Relaxed structures: ScGa2AlN4

Shear strain was applied to ScGa2AlN4 between [100] and [010]. The strain is the decrease of the right angle between them, in hundredths of a radian. Indices refer to the conventional cell of the ordered crystal (Pm). Only the atoms relaxed in the strained cells.

ScGa2AlN4 (Pm), relaxed in r2SCAN (VASP):
{"group": "Pm", "cell": {"a": 5.208, "b": 3.244, "c": 5.637, "beta": 90.4}, "sites": [["Al", "1a", 0.4962, 0, 0.3377], ["Ga", "1a", 0.0007, 0, 0.664], ["Ga", "1b", 0.4998, 0.5, 0.8288], ["N", "1a", 0.1371, 0, 0.3488], ["N", "1a", 0.6219, 0, 0.6599], ["N", "1b", 0.1244, 0.5, 0.8181], ["N", "1b", 0.5946, 0.5, 0.1746], ["Sc", "1b", 0.0054, 0.5, 0.1683]]}

ScGa2AlN4 (Pm), +2.25% shear strain between [100] and [010], relaxed in r2SCAN (VASP):
8
Lattice="5.21 0.0585 0.0009 0.0366 3.2441 0 -0.0428 -0.0005 5.6372" pbc="T T T"
Sc 0.038 1.639 0.948
N 3.109 1.647 0.984
Al 2.57 0.029 1.904
N 0.7 0.015 1.966
Ga -0.025 0.003 3.743
N 3.249 3.27 3.72
N 0.632 1.623 4.612
Ga 2.587 1.649 4.672

ScGa2AlN4 (Pm), +2.25% shear strain between [100] and [010], relaxed in PBEsol (Quantum ESPRESSO):
8
Lattice="5.19 0.0584 0.0009 0.0364 3.2374 0 -0.0426 -0.0005 5.6273" pbc="T T T"
Sc 0.038 1.635 0.946
N 3.108 1.643 0.977
Al 2.565 0.03 1.898
N 0.686 0.014 1.957
Ga -0.025 0.004 3.739
N 3.234 3.263 3.719
N 0.627 1.62 4.611
Ga 2.577 1.646 4.665

ScGa2AlN4 (Pm), +4.5% shear strain between [100] and [010], relaxed in r2SCAN (VASP):
8
Lattice="5.21 0.117 0.0009 0.0731 3.2441 0 -0.0428 -0.001 5.6372" pbc="T T T"
Sc 0.055 1.656 0.948
N 3.127 1.671 0.984
Al 2.569 0.059 1.904
N 0.7 0.03 1.966
Ga -0.024 0.007 3.743
N 3.286 3.296 3.719
N 0.651 1.624 4.613
Ga 2.605 1.675 4.673

ScGa2AlN4 (Pm), +4.5% shear strain between [100] and [010], relaxed in PBEsol (Quantum ESPRESSO):
8
Lattice="5.19 0.1168 0.0009 0.0728 3.2374 0 -0.0426 -0.001 5.6273" pbc="T T T"
Sc 0.055 1.651 0.946
N 3.127 1.668 0.976
Al 2.564 0.06 1.899
N 0.686 0.028 1.957
Ga -0.025 0.008 3.739
N 3.271 3.289 3.718
N 0.645 1.621 4.612
Ga 2.596 1.672 4.665

ScGa2AlN4 (Pm), +6.75% shear strain between [100] and [010], relaxed in r2SCAN (VASP):
8
Lattice="5.21 0.1755 0.0009 0.1097 3.2441 0 -0.0428 -0.0015 5.6372" pbc="T T T"
Sc 0.072 1.674 0.949
N 3.146 1.694 0.983
Al 2.568 0.087 1.905
N 0.701 0.046 1.967
Ga -0.024 0.011 3.743
N 3.324 3.322 3.717
N 0.669 1.626 4.616
Ga 2.623 1.701 4.673

ScGa2AlN4 (Pm), +6.75% shear strain between [100] and [010], relaxed in PBEsol (Quantum ESPRESSO):
8
Lattice="5.19 0.1752 0.0009 0.1093 3.2374 0 -0.0426 -0.0015 5.6273" pbc="T T T"
Sc 0.072 1.668 0.946
N 3.145 1.692 0.975
Al 2.562 0.09 1.899
N 0.687 0.043 1.957
Ga -0.024 0.012 3.738
N 3.309 3.315 3.716
N 0.664 1.622 4.614
Ga 2.614 1.699 4.666
